Relaxed structures: Mg4STe3

Biaxial strain was applied to Mg4STe3 in the (001) plane. Positive strain is tensile. Indices refer to the conventional cell of the ordered crystal (Cm). The atoms and the rest of the lattice relaxed, so that the only stress is the imposed one.

Mg4STe3 (Cm), relaxed in PBEsol (our DFT code):
{"group": "Cm", "cell": {"a": 14.627, "b": 4.409, "c": 7.635, "beta": 100.38}, "sites": [["Mg", "2a", 0.2456, 0.5, 0.2488], ["Mg", "2a", 0.2692, 0, 0.7556], ["Mg", "2a", 0.4894, 0.5, 0.9708], ["Mg", "2a", 0.4957, 0, 0.5266], ["S", "2a", 0.4402, 0, 0.816], ["Te", "2a", 0.182, 0, 0.0485], ["Te", "2a", 0.1897, 0.5, 0.5727], ["Te", "2a", 0.4383, 0.5, 0.3108]]}

Mg4STe3 (Cm), relaxed in PBEsol+D3(BJ) (VASP):
{"group": "Cm", "cell": {"a": 14.458, "b": 4.361, "c": 7.539, "beta": 100.52}, "sites": [["Mg", "2a", 0.2456, 0.5, 0.2484], ["Mg", "2a", 0.2697, 0, 0.7559], ["Mg", "2a", 0.4887, 0.5, 0.9704], ["Mg", "2a", 0.4956, 0, 0.5272], ["S", "2a", 0.4407, 0, 0.8172], ["Te", "2a", 0.1815, 0, 0.0476], ["Te", "2a", 0.1896, 0.5, 0.5727], ["Te", "2a", 0.4386, 0.5, 0.3106]]}

Mg4STe3 (Cm), relaxed in rMS-RPBEl (VASP):
{"group": "Cm", "cell": {"a": 14.852, "b": 4.476, "c": 7.757, "beta": 100.25}, "sites": [["Mg", "2a", 0.0042, 0.5, 0.4738], ["Mg", "2a", 0.0101, 0, 0.0286], ["Mg", "2a", 0.2311, 0.5, 0.2445], ["Mg", "2a", 0.2544, 0, 0.7511], ["S", "2a", 0.0604, 0.5, 0.1852], ["Te", "2a", 0.0621, 0, 0.6888], ["Te", "2a", 0.31, 0, 0.4274], ["Te", "2a", 0.3176, 0.5, 0.9506]]}

Mg4STe3 (Cm), relaxed in LDA (SIESTA):
{"group": "Cm", "cell": {"a": 14.563, "b": 4.399, "c": 7.606, "beta": 100.44}, "sites": [["Mg", "2a", 0.2452, 0.5, 0.2488], ["Mg", "2a", 0.269, 0, 0.7551], ["Mg", "2a", 0.4897, 0.5, 0.9717], ["Mg", "2a", 0.4955, 0, 0.5257], ["S", "2a", 0.4405, 0, 0.8164], ["Te", "2a", 0.1824, 0, 0.0485], ["Te", "2a", 0.1897, 0.5, 0.5729], ["Te", "2a", 0.438, 0.5, 0.3109]]}

Mg4STe3 (Cm), -2% biaxial strain in the (001) plane, relaxed in r2SCAN (our DFT code):
{"group": "Cm", "cell": {"a": 14.391, "b": 4.338, "c": 7.81, "beta": 98.87}, "sites": [["Mg", "2a", 0.0056, 0.5, 0.4744], ["Mg", "2a", 0.0108, 0, 0.0285], ["Mg", "2a", 0.2321, 0.5, 0.2435], ["Mg", "2a", 0.2546, 0, 0.749], ["S", "2a", 0.0598, 0.5, 0.1862], ["Te", "2a", 0.0606, 0, 0.6904], ["Te", "2a", 0.3099, 0, 0.4283], ["Te", "2a", 0.3167, 0.5, 0.9497]]}

Mg4STe3 (Cm), -2% biaxial strain in the (001) plane, relaxed in PBEsol (our DFT code):
{"group": "Cm", "cell": {"a": 14.335, "b": 4.321, "c": 7.788, "beta": 98.88}, "sites": [["Mg", "2a", 0.0061, 0.5, 0.4743], ["Mg", "2a", 0.011, 0, 0.0289], ["Mg", "2a", 0.2318, 0.5, 0.2434], ["Mg", "2a", 0.2547, 0, 0.7486], ["S", "2a", 0.0593, 0.5, 0.1855], ["Te", "2a", 0.0602, 0, 0.6909], ["Te", "2a", 0.3103, 0, 0.4281], ["Te", "2a", 0.3168, 0.5, 0.9502]]}

Mg4STe3 (Cm), -2% biaxial strain in the (001) plane, relaxed in PBEsol+D3(BJ) (VASP):
{"group": "Cm", "cell": {"a": 14.169, "b": 4.273, "c": 7.7, "beta": 98.84}, "sites": [["Mg", "2a", 0.0064, 0.5, 0.4741], ["Mg", "2a", 0.0116, 0, 0.0293], ["Mg", "2a", 0.2313, 0.5, 0.2433], ["Mg", "2a", 0.2547, 0, 0.7487], ["S", "2a", 0.0587, 0.5, 0.1847], ["Te", "2a", 0.0597, 0, 0.6914], ["Te", "2a", 0.3105, 0, 0.4278], ["Te", "2a", 0.3171, 0.5, 0.9507]]}

Mg4STe3 (Cm), -2% biaxial strain in the (001) plane, relaxed in rMS-RPBEl (VASP):
{"group": "Cm", "cell": {"a": 14.556, "b": 4.386, "c": 7.896, "beta": 98.87}, "sites": [["Mg", "2a", 0.0057, 0.5, 0.4744], ["Mg", "2a", 0.0105, 0, 0.0285], ["Mg", "2a", 0.2319, 0.5, 0.2437], ["Mg", "2a", 0.2547, 0, 0.749], ["S", "2a", 0.0599, 0.5, 0.1863], ["Te", "2a", 0.0608, 0, 0.6902], ["Te", "2a", 0.31, 0, 0.4283], ["Te", "2a", 0.3165, 0.5, 0.9498]]}

Mg4STe3 (Cm), -2% biaxial strain in the (001) plane, relaxed in LDA (SIESTA):
{"group": "Cm", "cell": {"a": 14.272, "b": 4.311, "c": 7.762, "beta": 98.94}, "sites": [["Mg", "2a", 0.0063, 0.5, 0.4748], ["Mg", "2a", 0.0106, 0, 0.0279], ["Mg", "2a", 0.2319, 0.5, 0.2441], ["Mg", "2a", 0.2551, 0, 0.7487], ["S", "2a", 0.059, 0.5, 0.185], ["Te", "2a", 0.0604, 0, 0.6908], ["Te", "2a", 0.3103, 0, 0.4281], ["Te", "2a", 0.3163, 0.5, 0.9504]]}

Mg4STe3 (Cm), -1% biaxial strain in the (001) plane, relaxed in r2SCAN (our DFT code):
{"group": "Cm", "cell": {"a": 14.537, "b": 4.382, "c": 7.738, "beta": 99.57}, "sites": [["Mg", "2a", 0.0048, 0.5, 0.4742], ["Mg", "2a", 0.0106, 0, 0.0287], ["Mg", "2a", 0.2316, 0.5, 0.2439], ["Mg", "2a", 0.2545, 0, 0.7501], ["S", "2a", 0.0601, 0.5, 0.1856], ["Te", "2a", 0.0613, 0, 0.6896], ["Te", "2a", 0.3099, 0, 0.4279], ["Te", "2a", 0.3173, 0.5, 0.9501]]}

Mg4STe3 (Cm), -1% biaxial strain in the (001) plane, relaxed in PBEsol (our DFT code):
{"group": "Cm", "cell": {"a": 14.481, "b": 4.365, "c": 7.711, "beta": 99.59}, "sites": [["Mg", "2a", 0.0052, 0.5, 0.474], ["Mg", "2a", 0.0108, 0, 0.0291], ["Mg", "2a", 0.2312, 0.5, 0.2439], ["Mg", "2a", 0.2545, 0, 0.7499], ["S", "2a", 0.0596, 0.5, 0.1847], ["Te", "2a", 0.061, 0, 0.69], ["Te", "2a", 0.3103, 0, 0.4276], ["Te", "2a", 0.3174, 0.5, 0.9507]]}

Mg4STe3 (Cm), -1% biaxial strain in the (001) plane, relaxed in PBEsol+D3(BJ) (VASP):
{"group": "Cm", "cell": {"a": 14.313, "b": 4.317, "c": 7.62, "beta": 99.63}, "sites": [["Mg", "2a", 0.0054, 0.5, 0.4736], ["Mg", "2a", 0.0114, 0, 0.0296], ["Mg", "2a", 0.2308, 0.5, 0.2437], ["Mg", "2a", 0.2545, 0, 0.75], ["S", "2a", 0.059, 0.5, 0.1838], ["Te", "2a", 0.0606, 0, 0.6905], ["Te", "2a", 0.3105, 0, 0.4274], ["Te", "2a", 0.3178, 0.5, 0.9514]]}

Mg4STe3 (Cm), -1% biaxial strain in the (001) plane, relaxed in rMS-RPBEl (VASP):
{"group": "Cm", "cell": {"a": 14.704, "b": 4.431, "c": 7.826, "beta": 99.53}, "sites": [["Mg", "2a", 0.0049, 0.5, 0.4742], ["Mg", "2a", 0.0103, 0, 0.0286], ["Mg", "2a", 0.2315, 0.5, 0.2441], ["Mg", "2a", 0.2545, 0, 0.75], ["S", "2a", 0.0602, 0.5, 0.1858], ["Te", "2a", 0.0615, 0, 0.6895], ["Te", "2a", 0.31, 0, 0.4278], ["Te", "2a", 0.3171, 0.5, 0.9501]]}

Mg4STe3 (Cm), -1% biaxial strain in the (001) plane, relaxed in LDA (SIESTA):
{"group": "Cm", "cell": {"a": 14.418, "b": 4.355, "c": 7.684, "beta": 99.65}, "sites": [["Mg", "2a", 0.0054, 0.5, 0.4746], ["Mg", "2a", 0.0104, 0, 0.0282], ["Mg", "2a", 0.2315, 0.5, 0.2446], ["Mg", "2a", 0.2549, 0, 0.75], ["S", "2a", 0.0593, 0.5, 0.1843], ["Te", "2a", 0.0612, 0, 0.6899], ["Te", "2a", 0.3104, 0, 0.4276], ["Te", "2a", 0.317, 0.5, 0.9509]]}

Mg4STe3 (Cm), +1% biaxial strain in the (001) plane, relaxed in r2SCAN (our DFT code):
{"group": "Cm", "cell": {"a": 14.831, "b": 4.471, "c": 7.597, "beta": 101.15}, "sites": [["Mg", "2a", 0.2458, 0.5, 0.2476], ["Mg", "2a", 0.2692, 0, 0.7555], ["Mg", "2a", 0.4897, 0.5, 0.9711], ["Mg", "2a", 0.4967, 0, 0.5267], ["S", "2a", 0.4394, 0, 0.8156], ["Te", "2a", 0.1816, 0, 0.0489], ["Te", "2a", 0.1901, 0.5, 0.5728], ["Te", "2a", 0.4375, 0.5, 0.3118]]}

Mg4STe3 (Cm), +1% biaxial strain in the (001) plane, relaxed in PBEsol (our DFT code):
{"group": "Cm", "cell": {"a": 14.773, "b": 4.454, "c": 7.559, "beta": 101.26}, "sites": [["Mg", "2a", 0.2456, 0.5, 0.2475], ["Mg", "2a", 0.2697, 0, 0.7553], ["Mg", "2a", 0.4894, 0.5, 0.9708], ["Mg", "2a", 0.4965, 0, 0.5272], ["S", "2a", 0.44, 0, 0.8168], ["Te", "2a", 0.1814, 0, 0.0477], ["Te", "2a", 0.1898, 0.5, 0.573], ["Te", "2a", 0.4376, 0.5, 0.3117]]}

Mg4STe3 (Cm), +1% biaxial strain in the (001) plane, relaxed in PBEsol+D3(BJ) (VASP):
{"group": "Cm", "cell": {"a": 14.603, "b": 4.404, "c": 7.458, "beta": 101.54}, "sites": [["Mg", "2a", 0.2456, 0.5, 0.2468], ["Mg", "2a", 0.2702, 0, 0.7555], ["Mg", "2a", 0.4887, 0.5, 0.9704], ["Mg", "2a", 0.4966, 0, 0.5283], ["S", "2a", 0.4405, 0, 0.8183], ["Te", "2a", 0.1807, 0, 0.0462], ["Te", "2a", 0.1898, 0.5, 0.5727], ["Te", "2a", 0.438, 0.5, 0.3118]]}

Mg4STe3 (Cm), +1% biaxial strain in the (001) plane, relaxed in rMS-RPBEl (VASP):
{"group": "Cm", "cell": {"a": 15.001, "b": 4.52, "c": 7.689, "beta": 101.01}, "sites": [["Mg", "2a", 0.2458, 0.5, 0.2479], ["Mg", "2a", 0.2692, 0, 0.7551], ["Mg", "2a", 0.49, 0.5, 0.9713], ["Mg", "2a", 0.4964, 0, 0.5266], ["S", "2a", 0.4393, 0, 0.8152], ["Te", "2a", 0.182, 0, 0.049], ["Te", "2a", 0.19, 0.5, 0.5729], ["Te", "2a", 0.4373, 0.5, 0.3119]]}

Mg4STe3 (Cm), +1% biaxial strain in the (001) plane, relaxed in LDA (SIESTA):
{"group": "Cm", "cell": {"a": 14.709, "b": 4.443, "c": 7.529, "beta": 101.31}, "sites": [["Mg", "2a", 0.2453, 0.5, 0.2474], ["Mg", "2a", 0.2695, 0, 0.7548], ["Mg", "2a", 0.4897, 0.5, 0.9716], ["Mg", "2a", 0.4964, 0, 0.5263], ["S", "2a", 0.4402, 0, 0.8172], ["Te", "2a", 0.1817, 0, 0.0476], ["Te", "2a", 0.1898, 0.5, 0.5732], ["Te", "2a", 0.4374, 0.5, 0.3118]]}

Mg4STe3 (Cm), +2% biaxial strain in the (001) plane, relaxed in r2SCAN (our DFT code):
{"group": "Cm", "cell": {"a": 14.978, "b": 4.515, "c": 7.527, "beta": 102.02}, "sites": [["Mg", "2a", 0.2458, 0.5, 0.2465], ["Mg", "2a", 0.2696, 0, 0.7553], ["Mg", "2a", 0.4897, 0.5, 0.971], ["Mg", "2a", 0.4973, 0, 0.5274], ["S", "2a", 0.4393, 0, 0.8161], ["Te", "2a", 0.1811, 0, 0.0481], ["Te", "2a", 0.1903, 0.5, 0.5731], ["Te", "2a", 0.4369, 0.5, 0.3125]]}

Mg4STe3 (Cm), +2% biaxial strain in the (001) plane, relaxed in PBEsol (our DFT code):
{"group": "Cm", "cell": {"a": 14.921, "b": 4.498, "c": 7.484, "beta": 102.26}, "sites": [["Mg", "2a", 0.2456, 0.5, 0.246], ["Mg", "2a", 0.2701, 0, 0.755], ["Mg", "2a", 0.4894, 0.5, 0.9709], ["Mg", "2a", 0.4973, 0, 0.5283], ["S", "2a", 0.4398, 0, 0.8176], ["Te", "2a", 0.1808, 0, 0.0465], ["Te", "2a", 0.19, 0.5, 0.5731], ["Te", "2a", 0.437, 0.5, 0.3126]]}

Mg4STe3 (Cm), +2% biaxial strain in the (001) plane, relaxed in PBEsol+D3(BJ) (VASP):
{"group": "Cm", "cell": {"a": 14.749, "b": 4.448, "c": 7.377, "beta": 102.7}, "sites": [["Mg", "2a", 0.2457, 0.5, 0.2449], ["Mg", "2a", 0.2706, 0, 0.7553], ["Mg", "2a", 0.4885, 0.5, 0.9705], ["Mg", "2a", 0.4976, 0, 0.5299], ["S", "2a", 0.4403, 0, 0.8194], ["Te", "2a", 0.1799, 0, 0.0445], ["Te", "2a", 0.19, 0.5, 0.5725], ["Te", "2a", 0.4373, 0.5, 0.313]]}

Mg4STe3 (Cm), +2% biaxial strain in the (001) plane, relaxed in rMS-RPBEl (VASP):
{"group": "Cm", "cell": {"a": 15.15, "b": 4.565, "c": 7.621, "beta": 101.82}, "sites": [["Mg", "2a", 0.2458, 0.5, 0.2468], ["Mg", "2a", 0.2696, 0, 0.7549], ["Mg", "2a", 0.4901, 0.5, 0.9712], ["Mg", "2a", 0.497, 0, 0.5271], ["S", "2a", 0.4391, 0, 0.8157], ["Te", "2a", 0.1815, 0, 0.0485], ["Te", "2a", 0.1901, 0.5, 0.5733], ["Te", "2a", 0.4368, 0.5, 0.3125]]}

Mg4STe3 (Cm), +2% biaxial strain in the (001) plane, relaxed in LDA (SIESTA):
{"group": "Cm", "cell": {"a": 14.856, "b": 4.487, "c": 7.452, "beta": 102.26}, "sites": [["Mg", "2a", 0.2454, 0.5, 0.246], ["Mg", "2a", 0.2699, 0, 0.7545], ["Mg", "2a", 0.4897, 0.5, 0.9716], ["Mg", "2a", 0.4973, 0, 0.5272], ["S", "2a", 0.44, 0, 0.818], ["Te", "2a", 0.181, 0, 0.0465], ["Te", "2a", 0.1899, 0.5, 0.5734], ["Te", "2a", 0.4368, 0.5, 0.3128]]}

Mg4STe3 (Cm), +2% biaxial strain in the (001) plane, other dimensions held, relaxed in r2SCAN (our DFT code):
{"group": "Cm", "cell": {"a": 14.977, "b": 4.515, "c": 7.672, "beta": 100.53}, "sites": [["Mg", "2a", 0.2458, 0.5, 0.2478], ["Mg", "2a", 0.269, 0, 0.755], ["Mg", "2a", 0.4902, 0.5, 0.9711], ["Mg", "2a", 0.4966, 0, 0.5257], ["S", "2a", 0.439, 0, 0.8147], ["Te", "2a", 0.182, 0, 0.0502], ["Te", "2a", 0.1902, 0.5, 0.5735], ["Te", "2a", 0.4371, 0.5, 0.3121]]}

Mg4STe3 (Cm), +2% biaxial strain in the (001) plane, other dimensions held, relaxed in PBEsol (our DFT code):
{"group": "Cm", "cell": {"a": 14.919, "b": 4.498, "c": 7.64, "beta": 100.59}, "sites": [["Mg", "2a", 0.2457, 0.5, 0.2478], ["Mg", "2a", 0.2695, 0, 0.7548], ["Mg", "2a", 0.49, 0.5, 0.9707], ["Mg", "2a", 0.4964, 0, 0.526], ["S", "2a", 0.4395, 0, 0.8157], ["Te", "2a", 0.1818, 0, 0.0493], ["Te", "2a", 0.1899, 0.5, 0.5738], ["Te", "2a", 0.4373, 0.5, 0.3119]]}

Mg4STe3 (Cm), +2% biaxial strain in the (001) plane, other dimensions held, relaxed in PBEsol+D3(BJ) (VASP):
{"group": "Cm", "cell": {"a": 14.747, "b": 4.448, "c": 7.545, "beta": 100.71}, "sites": [["Mg", "2a", 0.2457, 0.5, 0.2474], ["Mg", "2a", 0.2699, 0, 0.7552], ["Mg", "2a", 0.4894, 0.5, 0.9699], ["Mg", "2a", 0.4965, 0, 0.5265], ["S", "2a", 0.4399, 0, 0.8168], ["Te", "2a", 0.1812, 0, 0.0485], ["Te", "2a", 0.1898, 0.5, 0.574], ["Te", "2a", 0.4376, 0.5, 0.3117]]}

Mg4STe3 (Cm), +2% biaxial strain in the (001) plane, other dimensions held, relaxed in rMS-RPBEl (VASP):
{"group": "Cm", "cell": {"a": 15.15, "b": 4.565, "c": 7.762, "beta": 100.46}, "sites": [["Mg", "2a", 0.2458, 0.5, 0.248], ["Mg", "2a", 0.269, 0, 0.7546], ["Mg", "2a", 0.4906, 0.5, 0.9715], ["Mg", "2a", 0.4963, 0, 0.5257], ["S", "2a", 0.4388, 0, 0.8144], ["Te", "2a", 0.1823, 0, 0.0502], ["Te", "2a", 0.1901, 0.5, 0.5734], ["Te", "2a", 0.437, 0.5, 0.3122]]}

Mg4STe3 (Cm), +2% biaxial strain in the (001) plane, other dimensions held, relaxed in LDA (SIESTA):
{"group": "Cm", "cell": {"a": 14.854, "b": 4.487, "c": 7.611, "beta": 100.63}, "sites": [["Mg", "2a", 0.2454, 0.5, 0.2478], ["Mg", "2a", 0.2691, 0, 0.7543], ["Mg", "2a", 0.4904, 0.5, 0.9716], ["Mg", "2a", 0.4964, 0, 0.525], ["S", "2a", 0.4397, 0, 0.816], ["Te", "2a", 0.1822, 0, 0.0494], ["Te", "2a", 0.1898, 0.5, 0.5739], ["Te", "2a", 0.4371, 0.5, 0.312]]}
